Relaxed structures: Cu2HgGeS4

In Cu2HgGeS4, one Cu atom in 8 was replaced by Ni or Ag. All runs used one cell of 32 atoms, in which the atoms and the lattice relaxed.

Ni substituting for Cu in Cu2HgGeS4 (I-42m), 1 in 8, spin-polarized, relaxed in PBEsol (VASP):
{"group": "I-4", "cell": {"a": 7.705, "c": 20.938}, "sites": [["Cu", "2a", 0, 0, 0], ["Cu", "2b", 0, 0, 0.5], ["Cu", "2c", 0, 0.5, 0.25], ["Cu", "4e", 0, 0, 0.2515], ["Cu", "4f", 0, 0.5, 0.5001], ["Ge", "8g", 0.2481, 0.2507, 0.6255], ["Hg", "8g", 0.2487, 0.2492, 0.3746], ["Ni", "2d", 0, 0.5, 0.75], ["S", "8g", 0.021, 0.2567, 0.6954], ["S", "8g", 0.0223, 0.75, 0.943], ["S", "8g", 0.0233, 0.7501, 0.4432], ["S", "8g", 0.0234, 0.2495, 0.1935]]}

Ag substituting for Cu in Cu2HgGeS4 (I-42m), 1 in 8, relaxed in PBEsol (VASP):
{"group": "I-4", "cell": {"a": 7.768, "c": 21.043}, "sites": [["Ag", "2d", 0, 0.5, 0.75], ["Cu", "2a", 0, 0, 0], ["Cu", "2b", 0, 0, 0.5], ["Cu", "2c", 0, 0.5, 0.25], ["Cu", "4e", 0, 0, 0.2471], ["Cu", "4f", 0, 0.5, 0.5024], ["Ge", "8g", 0.2456, 0.7477, 0.3767], ["Hg", "8g", 0.2461, 0.7495, 0.1234], ["S", "8g", 0.0221, 0.7471, 0.4455], ["S", "8g", 0.0233, 0.2326, 0.6879], ["S", "8g", 0.0237, 0.2513, 0.1928], ["S", "8g", 0.0244, 0.7516, 0.9428]]}
